Relaxed structures: RhCo

In RhCo, every Rh atom was replaced by Mn or Ag. Each began in the structure of RhCo, and the atoms and the lattice relaxed within its symmetry.

AgCo (P-6m2), held on the lattice of RhCo, spin-polarized, relaxed in PBEsol (VASP):
{"group": "P-6m2", "cell": {"a": 2.619, "c": 4.132}, "sites": [["Ag", "1d", "1/3", "2/3", 0.5], ["Co", "1a", 0, 0, 0]]}
